Cubic LuCuO3 from first principles

LuCuO3 was derived from LaCuO3 (P4/mmm) by replacing La by Lu.

How was it computed?
VASP relaxed the cell in r2SCAN, with PBE PAW potentials (O, Cu, Lu), a 520 eV cutoff, Gaussian smearing of 0.1 eV. A copy was also relaxed with PBEsol (VASP) and the machine-learned potential SevenNet-0.

Computing times, on virtual CPUs of a shared Intel Xeon server
Method | k-points | One run
r2SCAN (VASP) | 10×10×10 | not given
PBEsol (VASP) | 10×10×10 | not given
TPSS (VASP) | 10×10×10 | not given
TM (VASP) | 10×10×10 | not given
SevenNet-0 | n/a | under 1 s on 1 CPU
PBEsol+DMFT (w2dynamics) | 18×18×18 | 6.7 min on 8 CPUs
One run is the wall time to compute the 5-atom cell from scratch, at fixed geometry with those k-points, plus any analysis of its bands, orbitals and charges, which differs between methods. DMFT's k-points and times are for primitive cells, which can have fewer atoms, and one run covers its bands and all the iterations of its loop.

A machine-learned potential finds that this structure, once disturbed, distorts and gains at least 362 meV per atom. The density of states is a broadened average over interpolated bands, and can be 20% or more from the value at the Fermi level itself.

Where are the atoms?
The crystal is cubic (Pm-3m). Its primitive cell in JSON:
{"lattice_angstrom": [[3.7275, 0.0, 0.0], [0.0, 3.7275, 0.0], [0.0, 0.0, 3.7275]], "species": ["O", "O", "O", "Cu", "Lu"], "fractional": [[0.5, 0.5, 0.0], [0.0, 0.5, 0.5], [0.5, 0.0, 0.5], [0.5, 0.5, 0.5], [0.0, 0.0, 0.0]]}

What is known of its stability?
At 0 K, SevenNet-0 finds it unstable, with imaginary vibration at the zone centre (down to 190i cm⁻¹).

What does the calculation predict?
Property | r2SCAN | PBEsol | SevenNet-0
Formation energy (eV/atom) | −1.967 | −1.797 | −1.721
Volume per atom (Å³) | 10.36 | 10.28 | 10.50
Bulk modulus (GPa) | 212 | 207 | 191
Density of states at E_F (states/eV per atom) | 0.19 | 0.20 | n/a
Shear modulus (GPa) | 94 | 85 | 84

It has no band gap in r2SCAN, and the states at the Fermi level are mainly Cu d and O p. The hybrid HSE06 in the program VASP has no result, as it failed a test of convergence. The hybrid HSE03 in the program VASP has no result, as it failed a test of convergence. Dynamical mean-field theory (PBEsol+DMFT in w2dynamics; U = 9.4 eV and J = 0.98 eV on Cu d; a static U of 8 eV on O p; no 4f states) describes the paramagnet at 600 K. Such results depend on U and J, and some true Mott insulators stay metals. The paramagnet is a Fermi liquid. It has a mass enhancement of 1.3 and no large unscreened d moment.